Relaxed structures: Nb3GaC

One point defect at a time was put into Nb3GaC: Ga vacancy; Nb vacancy (15-fold site). The perfect cell has 30 atoms. Its lattice was held, and the atoms relaxed.

A neutral Ga vacancy in Nb3GaC (Cmcm), 30-atom cell, relaxed in r2SCAN:
{"group": "Amm2", "cell": {"a": 8.423, "b": 9.866, "c": 10.731}, "sites": [["C", "4c", 0.2531, 0, 0.3337], ["C", "8f", 0.252, 0.1696, 0.8358], ["Ga", "2a", 0, 0, 0.0793], ["Ga", "4d", 0, 0.1659, 0.577], ["Ga", "4e", 0.5, 0.1723, 0.089], ["Nb", "2a", 0, 0, 0.3813], ["Nb", "2b", 0.5, 0, 0.2753], ["Nb", "4c", 0.1928, 0, 0.7061], ["Nb", "4c", 0.3031, 0, 0.9652], ["Nb", "4d", 0, 0.1675, 0.8856], ["Nb", "4e", 0.5, 0.1558, 0.7755], ["Nb", "8f", 0.2001, 0.1678, 0.2021], ["Nb", "8f", 0.3058, 0.1631, 0.465]]}

A neutral Ga vacancy in Nb3GaC (Cmcm), 30-atom cell, relaxed in PBEsol:
{"group": "Amm2", "cell": {"a": 8.384, "b": 9.779, "c": 10.667}, "sites": [["C", "4c", 0.2528, 0, 0.3334], ["C", "8f", 0.2518, 0.1694, 0.8357], ["Ga", "2a", 0, 0, 0.0799], ["Ga", "4d", 0, 0.166, 0.5778], ["Ga", "4e", 0.5, 0.1716, 0.0883], ["Nb", "2a", 0, 0, 0.381], ["Nb", "2b", 0.5, 0, 0.2761], ["Nb", "4c", 0.1948, 0, 0.7065], ["Nb", "4c", 0.3018, 0, 0.9646], ["Nb", "4d", 0, 0.1676, 0.8848], ["Nb", "4e", 0.5, 0.1575, 0.7769], ["Nb", "8f", 0.2015, 0.1677, 0.2025], ["Nb", "8f", 0.3051, 0.1633, 0.4645]]}

A neutral Nb vacancy (15-fold site) in Nb3GaC (Cmcm), 30-atom cell, relaxed in r2SCAN:
29
Lattice="4.9329 -5.3657 0 -4.9329 -5.3657 0 0 0 -8.4228" pbc="T T T"
C 1.644 -5.351 -8.421
C -1.54 -5.342 -8.407
C 4.828 -5.342 -8.407
Nb 0.01 -6.754 -7.987
Nb 3.278 -6.754 -7.987
Ga -1.793 -8.008 -6.434
Ga 0.149 -2.642 -6.434
Nb 0.005 -10.196 -6.331
Ga 1.644 -8.122 -6.324
Nb -1.649 -4.831 -6.331
Nb 1.644 -4.848 -6.297
Nb -0.027 -6.796 -4.657
Nb 3.315 -6.796 -4.657
Nb -3.289 -6.769 -4.554
C 0 -10.727 -4.175
C -1.645 -5.361 -4.175
C 1.644 -5.386 -4.207
Nb 0.002 -3.951 -3.792
Nb 3.286 -3.951 -3.792
Nb -3.289 -3.944 -3.786
Ga 0.015 -8.012 -2.069
Nb -1.647 -5.918 -2.066
Nb 1.644 -5.92 -2.124
Ga -1.659 -2.647 -2.069
Ga 1.644 -2.621 -2.105
Nb 0.002 -0.552 -2.066
Nb 0.041 -3.953 -0.459
Nb 3.247 -3.953 -0.459
Nb -3.289 -4.117 -0.397

A neutral Nb vacancy (15-fold site) in Nb3GaC (Cmcm), 30-atom cell, relaxed in PBEsol:
29
Lattice="4.8893 -5.3337 0 -4.8893 -5.3337 0 0 0 -8.3835" pbc="T T T"
C -1.548 -5.331 -8.361
C 4.808 -5.331 -8.361
Nb 0.013 -6.718 -7.96
Nb 3.247 -6.718 -7.96
Ga -1.784 -7.945 -6.406
Ga 0.154 -2.611 -6.406
Nb -0.006 -10.131 -6.303
Ga 1.63 -8.068 -6.289
Nb -1.624 -4.797 -6.303
Nb 1.63 -4.823 -6.271
Nb -0.026 -6.745 -4.625
Nb 3.285 -6.745 -4.625
Nb -3.26 -6.722 -4.52
C -0.001 -10.658 -4.162
C 1.63 -5.354 -4.189
C -1.629 -5.325 -4.162
Nb -3.26 -3.927 -3.773
Nb 0.007 -3.93 -3.786
Nb 3.253 -3.93 -3.786
Ga 0.011 -7.974 -2.063
Nb -1.625 -5.87 -2.059
Nb 1.63 -5.884 -2.114
Ga -1.641 -2.641 -2.063
Ga 1.63 -2.608 -2.089
Nb -0.005 -0.537 -2.059
Nb -3.26 -4.086 -0.386
Nb 0.037 -3.939 -0.448
Nb 3.223 -3.939 -0.448
C 1.63 -5.326 0
